Computed properties of CdHg4S3Te2 (Imm2)

CdHg4S3Te2 was built from CdZn4S3Te2 (Imm2; itself made from ZnS by substitution) by replacing Zn by Mg, then replacing Mg by Hg.

We optimised the atoms and lattice with plane-wave PBEsol in VASP, keeping the symmetry. We then ran the hybrid HSE06 (VASP) on the result. For comparison we relaxed it with the machine-learned potential PET-OMAD-S.

Computing times, on virtual CPUs of a shared Intel Xeon server
Method | k-points | One run
PBEsol (VASP) | 6×6×6 | 2.6 min on 2 CPUs
r2SCAN (VASP) | 6×6×6 | 3.5 min on 6 CPUs
mBEEF (VASP) | 6×6×6 | 2.3 min on 6 CPUs
r2SCANh (VASP) | 3×3×3 | 2.3 min on 16 CPUs
HSE06 (VASP) | 3×3×3 | 2 min on 16 CPUs
PET-OMAD-S | n/a | under 1 s on 1 CPU
One run is the wall time to compute the 10-atom cell from scratch, at fixed geometry with those k-points, plus any analysis of its bands, orbitals and charges, which differs between methods.

Spin-orbit coupling is left out of the properties listed below, though the crystal holds Hg and Te. The formation energy's elemental references include the S8 molecule.

data_CdHg4S3Te2
_symmetry_space_group_name_H-M 'Imm2'
_symmetry_Int_Tables_number 44
_cell_length_a 4.356
_cell_length_b 4.358
_cell_length_c 30.383
_cell_angle_alpha 90
_cell_angle_beta 90
_cell_angle_gamma 90
loop_
_atom_site_label
_atom_site_fract_x
_atom_site_fract_y
_atom_site_fract_z
S1 0 0.5 0.345
S2 0.5 0 0.2549
S3 0.5 0 0.0509
Hg1 0 0 0.0047
Hg2 0 0 0.3905
Hg3 0 0 0.7997
Hg4 0 0 0.2091
Cd1 0 0 0.5953
Te1 0 0.5 0.1522
Te2 0.5 0 0.4477

At 0 K, PBEsol finds no imaginary vibration at the zone centre, though r2SCAN in the program VASP finds a vibration that is very soft or unstable.

Band gap (eV): PBEsol gives 0.00, HSE06 gives 0.27
Formation energy (eV/atom): PBEsol gives −0.200, PET-OMAD-S gives −0.208
Volume per atom (Å³): PBEsol gives 28.84, PET-OMAD-S gives 28.74
Bulk modulus (GPa): PBEsol gives 51
Shear modulus (GPa): PBEsol gives 13
Debye temperature from elasticity (K): PBEsol gives 148

It has no band gap in PBEsol.